Relaxed structures: ScRh3Si7

In ScRh3Si7, one Si atom in 28 (9-fold site) was replaced by Zn, In or Pb. All runs used one cell of 44 atoms, in which the atoms and the lattice relaxed.

ScRh3Si7 (R-3c), relaxed in HSE06:
{"group": "R-3c", "cell": {"a": 7.476, "c": 19.667}, "sites": [["Rh", "18e", 0, 0.323, 0.25], ["Sc", "6b", 0, 0, 0], ["Si", "6a", 0, 0, 0.25], ["Si", "36f", 0.0119, 0.2032, 0.1371]]}

Zn substituting for Si (9-fold site) in ScRh3Si7 (R-3c), 1 in 28, relaxed in r2SCAN:
{"group": "R32", "cell": {"a": 7.554, "c": 39.114}, "sites": [["Rh", "9d", 0, 0.6768, 0], ["Rh", "9e", 0, 0.6596, 0.5], ["Rh", "18f", 0.001, 0.324, 0.2505], ["Sc", "6c", 0, 0, 0.1253], ["Sc", "6c", 0, 0, 0.3763], ["Si", "3a", 0, 0, 0], ["Si", "6c", 0, 0, 0.2495], ["Si", "18f", 0.0028, 0.1974, 0.8063], ["Si", "18f", 0.0111, 0.8089, 0.0569], ["Si", "18f", 0.0113, 0.2008, 0.3069], ["Si", "18f", 0.0129, 0.8111, 0.5555], ["Zn", "3b", 0, 0, 0.5]]}

Zn substituting for Si (9-fold site) in ScRh3Si7 (R-3c), 1 in 28, relaxed in PBEsol:
{"group": "R32", "cell": {"a": 7.512, "c": 39.074}, "sites": [["Rh", "9d", 0, 0.6613, 0], ["Rh", "9e", 0, 0.6773, 0.5], ["Rh", "18f", 0.0011, 0.3233, 0.7505], ["Sc", "6c", 0, 0, 0.1239], ["Sc", "6c", 0, 0, 0.3748], ["Si", "3b", 0, 0, 0.5], ["Si", "6c", 0, 0, 0.2506], ["Si", "18f", 0.0037, 0.2013, 0.3066], ["Si", "18f", 0.0115, 0.8057, 0.5571], ["Si", "18f", 0.0117, 0.2041, 0.807], ["Si", "18f", 0.0138, 0.8089, 0.0557], ["Zn", "3a", 0, 0, 0]]}

Zn substituting for Si (9-fold site) in ScRh3Si7 (R-3c), 1 in 28, relaxed in HSE06:
{"group": "R32", "cell": {"a": 7.509, "c": 39.131}, "sites": [["Rh", "9d", 0, 0.6767, 0], ["Rh", "9e", 0, 0.6595, 0.5], ["Rh", "18f", 0.001, 0.3238, 0.2505], ["Sc", "6c", 0, 0, 0.1253], ["Sc", "6c", 0, 0, 0.3761], ["Si", "3a", 0, 0, 0], ["Si", "6c", 0, 0, 0.2493], ["Si", "18f", 0.0033, 0.1997, 0.8063], ["Si", "18f", 0.0115, 0.8073, 0.0568], ["Si", "18f", 0.0117, 0.2027, 0.3068], ["Si", "18f", 0.0136, 0.8096, 0.5555], ["Zn", "3b", 0, 0, 0.5]]}

In substituting for Si (9-fold site) in ScRh3Si7 (R-3c), 1 in 28, relaxed in r2SCAN:
{"group": "R32", "cell": {"a": 7.572, "c": 39.366}, "sites": [["In", "3b", 0, 0, 0.5], ["Rh", "9d", 0, 0.6773, 0], ["Rh", "9e", 0, 0.6555, 0.5], ["Rh", "18f", 0.0005, 0.3224, 0.2508], ["Sc", "6c", 0, 0, 0.1251], ["Sc", "6c", 0, 0, 0.3755], ["Si", "3a", 0, 0, 0], ["Si", "6c", 0, 0, 0.2499], ["Si", "18f", 0.0023, 0.1954, 0.8059], ["Si", "18f", 0.0114, 0.2008, 0.307], ["Si", "18f", 0.0115, 0.8099, 0.0564], ["Si", "18f", 0.0121, 0.8032, 0.5577]]}

In substituting for Si (9-fold site) in ScRh3Si7 (R-3c), 1 in 28, relaxed in PBEsol:
{"group": "R32", "cell": {"a": 7.537, "c": 39.262}, "sites": [["In", "3b", 0, 0, 0.5], ["Rh", "9d", 0, 0.6777, 0], ["Rh", "9e", 0, 0.6566, 0.5], ["Rh", "18f", 0.0004, 0.322, 0.2507], ["Sc", "6c", 0, 0, 0.125], ["Sc", "6c", 0, 0, 0.3756], ["Si", "3a", 0, 0, 0], ["Si", "6c", 0, 0, 0.2499], ["Si", "18f", 0.0029, 0.1986, 0.8061], ["Si", "18f", 0.0117, 0.8074, 0.0566], ["Si", "18f", 0.0117, 0.2036, 0.3072], ["Si", "18f", 0.0126, 0.8003, 0.5578]]}

In substituting for Si (9-fold site) in ScRh3Si7 (R-3c), 1 in 28, relaxed in HSE06:
{"group": "R32", "cell": {"a": 7.527, "c": 39.357}, "sites": [["In", "3b", 0, 0, 0.5], ["Rh", "9d", 0, 0.6771, 0], ["Rh", "9e", 0, 0.6556, 0.5], ["Rh", "18f", 0.0005, 0.3226, 0.2508], ["Sc", "6c", 0, 0, 0.1251], ["Sc", "6c", 0, 0, 0.3755], ["Si", "3a", 0, 0, 0], ["Si", "6c", 0, 0, 0.2498], ["Si", "18f", 0.003, 0.1973, 0.8058], ["Si", "18f", 0.0117, 0.2021, 0.3069], ["Si", "18f", 0.0117, 0.8088, 0.0563], ["Si", "18f", 0.0123, 0.8021, 0.5576]]}

Pb substituting for Si (9-fold site) in ScRh3Si7 (R-3c), 1 in 28, relaxed in r2SCAN:
{"group": "R32", "cell": {"a": 7.595, "c": 39.36}, "sites": [["Pb", "3b", 0, 0, 0.5], ["Rh", "9d", 0, 0.6778, 0], ["Rh", "9e", 0, 0.6549, 0.5], ["Rh", "18f", 0.0001, 0.3211, 0.2508], ["Sc", "6c", 0, 0, 0.1248], ["Sc", "6c", 0, 0, 0.3751], ["Si", "3a", 0, 0, 0], ["Si", "6c", 0, 0, 0.2507], ["Si", "18f", 0.0031, 0.1938, 0.8057], ["Si", "18f", 0.0112, 0.2009, 0.3073], ["Si", "18f", 0.0115, 0.7966, 0.5592], ["Si", "18f", 0.0116, 0.8106, 0.0563]]}

Pb substituting for Si (9-fold site) in ScRh3Si7 (R-3c), 1 in 28, relaxed in PBEsol:
{"group": "R32", "cell": {"a": 7.56, "c": 39.248}, "sites": [["Pb", "3a", 0, 0, 0], ["Rh", "9d", 0, 0.6559, 0], ["Rh", "9e", 0, 0.6781, 0.5], ["Rh", "18f", 0.0001, 0.3211, 0.2493], ["Sc", "6c", 0, 0, 0.1247], ["Sc", "6c", 0, 0, 0.3753], ["Si", "3b", 0, 0, 0.5], ["Si", "6c", 0, 0, 0.2494], ["Si", "18f", 0.0036, 0.1972, 0.306], ["Si", "18f", 0.0116, 0.204, 0.8074], ["Si", "18f", 0.0117, 0.7932, 0.0592], ["Si", "18f", 0.0118, 0.8082, 0.5564]]}

Pb substituting for Si (9-fold site) in ScRh3Si7 (R-3c), 1 in 28, relaxed in HSE06:
{"group": "R32", "cell": {"a": 7.542, "c": 39.442}, "sites": [["Pb", "3b", 0, 0, 0.5], ["Rh", "9d", 0, 0.6774, 0], ["Rh", "9e", 0, 0.6556, 0.5], ["Rh", "18f", 0.0001, 0.3216, 0.2507], ["Sc", "6c", 0, 0, 0.1249], ["Sc", "6c", 0, 0, 0.3751], ["Si", "3a", 0, 0, 0], ["Si", "6c", 0, 0, 0.2505], ["Si", "18f", 0.0044, 0.1961, 0.8056], ["Si", "18f", 0.0116, 0.7964, 0.5588], ["Si", "18f", 0.0117, 0.2024, 0.307], ["Si", "18f", 0.012, 0.8096, 0.056]]}
